Relaxed structures: WTi3Si3Ge

Biaxial strain was applied to WTi3Si3Ge in the (001) plane. Positive strain is tensile. Indices refer to the conventional cell of the ordered crystal (Pm). The atoms and the rest of the lattice relaxed, so that the only stress is the imposed one.

WTi3Si3Ge (Pm), -1.2% biaxial strain in the (001) plane, relaxed in r2SCAN (our DFT code):
{"group": "Pm", "cell": {"a": 4.834, "b": 2.982, "c": 8.216, "beta": 90.14}, "sites": [["Ge", "1a", 0.3772, 0, 0.7495], ["Si", "1a", 0.3656, 0, 0.2496], ["Si", "1b", 0.8708, 0.5, 0.7571], ["Si", "1b", 0.8784, 0.5, 0.244], ["Ti", "1a", 0.0228, 0, 0.4996], ["Ti", "1b", 0.5245, 0.5, 0.0041], ["Ti", "1b", 0.5306, 0.5, 0.4951], ["W", "1a", 0.0241, 0, 0.0009]]}

WTi3Si3Ge (Pm), -1.2% biaxial strain in the (001) plane, relaxed in PBE (VASP):
{"group": "Pm", "cell": {"a": 4.871, "b": 2.981, "c": 8.27, "beta": 90.14}, "sites": [["Ge", "1a", 0.3763, 0, 0.7494], ["Si", "1a", 0.3656, 0, 0.2498], ["Si", "1b", 0.8697, 0.5, 0.7565], ["Si", "1b", 0.8755, 0.5, 0.2447], ["Ti", "1a", 0.0238, 0, 0.4992], ["Ti", "1b", 0.5261, 0.5, 0.0042], ["Ti", "1b", 0.5318, 0.5, 0.495], ["W", "1a", 0.0253, 0, 0.0014]]}

WTi3Si3Ge (Pm), +1.2% biaxial strain in the (001) plane, relaxed in r2SCAN (our DFT code):
{"group": "Pm", "cell": {"a": 4.952, "b": 3.054, "c": 8.07, "beta": 90.18}, "sites": [["Ge", "1a", 0.3816, 0, 0.749], ["Si", "1a", 0.358, 0, 0.2502], ["Si", "1b", 0.8679, 0.5, 0.7578], ["Si", "1b", 0.8871, 0.5, 0.2429], ["Ti", "1a", 0.0203, 0, 0.502], ["Ti", "1b", 0.5243, 0.5, 0.0065], ["Ti", "1b", 0.5313, 0.5, 0.4926], ["W", "1a", 0.0235, 0, 0.999]]}

WTi3Si3Ge (Pm), +1.2% biaxial strain in the (001) plane, relaxed in PBE (VASP):
{"group": "Pm", "cell": {"a": 4.989, "b": 3.053, "c": 8.12, "beta": 90.17}, "sites": [["Ge", "1a", 0.3791, 0, 0.7489], ["Si", "1a", 0.36, 0, 0.2502], ["Si", "1b", 0.8685, 0.5, 0.7575], ["Si", "1b", 0.8824, 0.5, 0.2435], ["Ti", "1a", 0.0213, 0, 0.5008], ["Ti", "1b", 0.5255, 0.5, 0.006], ["Ti", "1b", 0.533, 0.5, 0.4931], ["W", "1a", 0.0243, 0, 0]]}

WTi3Si3Ge (Pm), +2.4% biaxial strain in the (001) plane, relaxed in r2SCAN (our DFT code):
{"group": "Pm", "cell": {"a": 5.01, "b": 3.09, "c": 7.972, "beta": 90.2}, "sites": [["Ge", "1a", 0.3881, 0, 0.7486], ["Si", "1a", 0.3492, 0, 0.2506], ["Si", "1b", 0.8609, 0.5, 0.7577], ["Si", "1b", 0.8961, 0.5, 0.2425], ["Ti", "1a", 0.019, 0, 0.506], ["Ti", "1b", 0.5249, 0.5, 0.0101], ["Ti", "1b", 0.5317, 0.5, 0.4887], ["W", "1a", 0.024, 0, 0.9958]]}

WTi3Si3Ge (Pm), +2.4% biaxial strain in the (001) plane, relaxed in PBE (VASP):
{"group": "Pm", "cell": {"a": 5.049, "b": 3.089, "c": 8.028, "beta": 90.18}, "sites": [["Ge", "1a", 0.3832, 0, 0.7485], ["Si", "1a", 0.3545, 0, 0.2506], ["Si", "1b", 0.8646, 0.5, 0.7575], ["Si", "1b", 0.888, 0.5, 0.2431], ["Ti", "1a", 0.0201, 0, 0.5032], ["Ti", "1b", 0.5257, 0.5, 0.0083], ["Ti", "1b", 0.5333, 0.5, 0.4906], ["W", "1a", 0.0244, 0, 0.9981]]}

WTi3Si3Ge (Pm), +2.4% biaxial strain in the (001) plane, other dimensions held, relaxed in r2SCAN (our DFT code):
{"group": "Pm", "cell": {"a": 5.01, "b": 3.09, "c": 8.146, "beta": 90.17}, "sites": [["Ge", "1a", 0.3823, 0, 0.7493], ["Si", "1a", 0.353, 0, 0.2499], ["Si", "1b", 0.8666, 0.5, 0.759], ["Si", "1b", 0.8909, 0.5, 0.2416], ["Ti", "1a", 0.02, 0, 0.503], ["Ti", "1b", 0.5251, 0.5, 0.0077], ["Ti", "1b", 0.5324, 0.5, 0.4913], ["W", "1a", 0.0238, 0, 0.9983]]}

WTi3Si3Ge (Pm), +2.4% biaxial strain in the (001) plane, other dimensions held, relaxed in PBE (VASP):
{"group": "Pm", "cell": {"a": 5.049, "b": 3.089, "c": 8.198, "beta": 90.16}, "sites": [["Ge", "1a", 0.3795, 0, 0.7492], ["Si", "1a", 0.3561, 0, 0.2499], ["Si", "1b", 0.8681, 0.5, 0.7587], ["Si", "1b", 0.8851, 0.5, 0.2422], ["Ti", "1a", 0.0208, 0, 0.5014], ["Ti", "1b", 0.526, 0.5, 0.0069], ["Ti", "1b", 0.534, 0.5, 0.4921], ["W", "1a", 0.0243, 0, 0.9996]]}
